Relaxed structures: Sb2Te3

The amount of Si in Sb2Te3 was varied, by putting it in place of one Te atom (3-fold site) in cells of 35, 20 and 10 atoms. In each cell the atoms and the lattice relaxed.

Sb2Te3 (R-3m), relaxed in r2SCAN+rVV10 (VASP):
{"group": "R-3m", "cell": {"a": 4.289, "c": 31.02}, "sites": [["Sb", "6c", 0, 0, 0.3971], ["Te", "3a", 0, 0, 0], ["Te", "6c", 0, 0, 0.2147]]}

Si substituting for Te (3-fold site) in Sb2Te3 (R-3m), 4.76% Si, relaxed in r2SCAN+rVV10 (VASP):
{"group": "R3", "cell": {"a": 11.268, "c": 30.665}, "sites": [["Sb", "3a", 0, 0, 0.6803], ["Sb", "3a", 0, 0, 0.8861], ["Sb", "9b", 0.0405, 0.2346, 0.5555], ["Sb", "9b", 0.0479, 0.2403, 0.3473], ["Sb", "9b", 0.1439, 0.7188, 0.8863], ["Sb", "9b", 0.1575, 0.7095, 0.6937], ["Si", "3a", 0, 0, 0.0759], ["Te", "3a", 0, 0, 0.285], ["Te", "3a", 0, 0, 0.498], ["Te", "9b", 0.0474, 0.2346, 0.1632], ["Te", "9b", 0.0475, 0.2395, 0.9513], ["Te", "9b", 0.048, 0.2379, 0.7389], ["Te", "9b", 0.1386, 0.71, 0.2846], ["Te", "9b", 0.1447, 0.7166, 0.4983], ["Te", "9b", 0.1451, 0.7158, 0.0725]]}

Si substituting for Te (3-fold site) in Sb2Te3 (R-3m), 4.76% Si, relaxed in rev-vdW-DF2 (VASP):
{"group": "R3", "cell": {"a": 11.335, "c": 30.133}, "sites": [["Sb", "3a", 0, 0, 0.0321], ["Sb", "3a", 0, 0, 0.8293], ["Sb", "9b", 0.0433, 0.8251, 0.6866], ["Sb", "9b", 0.0509, 0.8101, 0.4959], ["Sb", "9b", 0.1388, 0.4317, 0.8267], ["Sb", "9b", 0.1413, 0.4264, 0.0319], ["Si", "3a", 0, 0, 0.6351], ["Te", "3a", 0, 0, 0.2191], ["Te", "3a", 0, 0, 0.4297], ["Te", "9b", 0.0415, 0.8035, 0.0962], ["Te", "9b", 0.0491, 0.8116, 0.3058], ["Te", "9b", 0.0515, 0.812, 0.8855], ["Te", "9b", 0.1419, 0.4275, 0.4295], ["Te", "9b", 0.1432, 0.4289, 0.6391], ["Te", "9b", 0.1479, 0.4343, 0.2211]]}

Si substituting for Te (3-fold site) in Sb2Te3 (R-3m), 8.33% Si, relaxed in r2SCAN+rVV10 (VASP):
{"group": "R3m", "cell": {"a": 8.445, "c": 30.484}, "sites": [["Sb", "3a", 0, 0, 0.1091], ["Sb", "3a", 0, 0, 0.909], ["Sb", "9b", 0.1674, 0.3348, 0.2296], ["Sb", "9b", 0.1753, 0.3506, 0.4265], ["Si", "3a", 0, 0, 0.7126], ["Te", "3a", 0, 0, 0.2878], ["Te", "3a", 0, 0, 0.5007], ["Te", "9b", 0.0054, 0.5027, 0.5015], ["Te", "9b", 0.0072, 0.5036, 0.7109], ["Te", "9b", 0.0113, 0.5056, 0.2919]]}

Si substituting for Te (3-fold site) in Sb2Te3 (R-3m), 8.33% Si, relaxed in rev-vdW-DF2 (VASP):
{"group": "R3m", "cell": {"a": 8.481, "c": 30.176}, "sites": [["Sb", "3a", 0, 0, 0.1067], ["Sb", "3a", 0, 0, 0.9089], ["Sb", "9b", 0.1678, 0.3355, 0.2305], ["Sb", "9b", 0.1761, 0.3521, 0.4261], ["Si", "3a", 0, 0, 0.7101], ["Te", "3a", 0, 0, 0.2902], ["Te", "3a", 0, 0, 0.5002], ["Te", "9b", 0.0063, 0.5031, 0.5017], ["Te", "9b", 0.0065, 0.5032, 0.7089], ["Te", "9b", 0.0127, 0.5064, 0.2941]]}

Si substituting for Te (3-fold site) in Sb2Te3 (R-3m), 16.7% Si, relaxed in r2SCAN+rVV10 (VASP):
10
Lattice="-2.0775 -3.5984 0 2.0775 -3.5984 0 0 2.3989 20.4653" pbc="T T T"
Sb 0 -4.798 1.832
Te 0 -2.399 3.671
Te 0 0 6.634
Sb 0 -4.798 8.405
Te 0 -2.399 10.462
Sb 0 0 12.509
Te 0 -4.798 14.312
Si 0 -2.399 16.561
Sb 0 0 17.728
Te 0 -4.798 20.446

Si substituting for Te (3-fold site) in Sb2Te3 (R-3m), 16.7% Si, relaxed in rev-vdW-DF2 (VASP):
10
Lattice="-2.0982 -3.6342 0 2.0982 -3.6342 0 0 2.4228 19.82" pbc="T T T"
Sb 0 -4.846 1.795
Te 0 -2.423 3.663
Te 0 0 6.228
Sb 0 -4.846 8.02
Te 0 -2.423 10.103
Sb 0 0 12.137
Te 0 -4.846 13.978
Si 0 -2.423 16.076
Sb 0 0 17.285
Te 0 -4.846 19.726
